Relaxed structures: PbSbO2Br

In PbSbO2Br, a fraction x of the Br atoms was replaced by Cl. Every composition used one cell of 10 atoms with 2 of these sites, and the atoms and the lattice relaxed.

PbSbO2Br (Cmcm), relaxed in r2SCAN (our DFT code):
{"group": "Cmcm", "cell": {"a": 5.694, "b": 12.877, "c": 5.503}, "sites": [["Br", "4c", 0, 0.2439, 0.25], ["O", "8e", 0.2243, 0.5, 0], ["Pb", "4c", 0, 0.1112, 0.75], ["Sb", "4c", 0, 0.4249, 0.75]]}

PbSbO2Br (Cmcm), relaxed in PBEsol (our DFT code):
{"group": "Cmcm", "cell": {"a": 5.654, "b": 12.518, "c": 5.496}, "sites": [["Br", "4c", 0, 0.2444, 0.25], ["O", "8e", 0.2268, 0.5, 0], ["Pb", "4c", 0, 0.1132, 0.75], ["Sb", "4c", 0, 0.4216, 0.75]]}

PbSbO2Br (Cmcm), relaxed in BEEF-vdW (VASP):
{"group": "Cmcm", "cell": {"a": 5.775, "b": 13.207, "c": 5.577}, "sites": [["Br", "4c", 0, 0.2441, 0.25], ["O", "8e", 0.2246, 0.5, 0], ["Pb", "4c", 0, 0.1105, 0.75], ["Sb", "4c", 0, 0.4258, 0.75]]}

PbSbO2Br (Cmcm), relaxed in LDA (CP2K):
{"group": "Cmcm", "cell": {"a": 5.584, "b": 12.284, "c": 5.482}, "sites": [["Br", "4c", 0, 0.2444, 0.25], ["O", "8e", 0.231, 0.5, 0], ["Pb", "4c", 0, 0.1108, 0.75], ["Sb", "4c", 0, 0.4179, 0.75]]}

Pb2Sb2O4BrCl (Amm2), relaxed in PBEsol (our DFT code):
{"group": "Amm2", "cell": {"a": 5.473, "b": 5.627, "c": 12.302}, "sites": [["Br", "2a", 0, 0, 0.245], ["Cl", "2b", 0.5, 0, 0.7581], ["O", "8f", 0.2502, 0.2275, 0.4999], ["Pb", "2a", 0, 0, 0.8829], ["Pb", "2b", 0.5, 0, 0.1151], ["Sb", "2a", 0, 0, 0.5796], ["Sb", "2b", 0.5, 0, 0.4198]]}

Pb2Sb2O4BrCl (Amm2), relaxed in BEEF-vdW (VASP):
{"group": "Amm2", "cell": {"a": 5.555, "b": 5.748, "c": 12.941}, "sites": [["Br", "2a", 0, 0, 0.2449], ["Cl", "2b", 0.5, 0, 0.7589], ["O", "8f", 0.2501, 0.2252, 0.4998], ["Pb", "2a", 0, 0, 0.8852], ["Pb", "2b", 0.5, 0, 0.1123], ["Sb", "2a", 0, 0, 0.5756], ["Sb", "2b", 0.5, 0, 0.4237]]}

Pb2Sb2O4BrCl (Amm2), relaxed in LDA (CP2K):
{"group": "Amm2", "cell": {"a": 5.455, "b": 5.553, "c": 12.08}, "sites": [["Br", "2a", 0, 0, 0.2449], ["Cl", "2b", 0.5, 0, 0.7574], ["O", "8f", 0.2502, 0.2318, 0.4999], ["Pb", "2a", 0, 0, 0.8854], ["Pb", "2b", 0.5, 0, 0.113], ["Sb", "2a", 0, 0, 0.5836], ["Sb", "2b", 0.5, 0, 0.416]]}

PbSbO2Cl (Cmcm), relaxed in r2SCAN (our DFT code):
{"group": "Cmcm", "cell": {"a": 5.632, "b": 12.356, "c": 5.457}, "sites": [["Cl", "4c", 0, 0.2431, 0.25], ["O", "8e", 0.2259, 0.5, 0], ["Pb", "4c", 0, 0.1178, 0.75], ["Sb", "4c", 0, 0.4215, 0.75]]}

PbSbO2Cl (Cmcm), relaxed in BEEF-vdW (VASP):
{"group": "Cmcm", "cell": {"a": 5.712, "b": 12.656, "c": 5.531}, "sites": [["Cl", "4c", 0, 0.2433, 0.25], ["O", "8e", 0.2262, 0.5, 0], ["Pb", "4c", 0, 0.1171, 0.75], ["Sb", "4c", 0, 0.4222, 0.75]]}
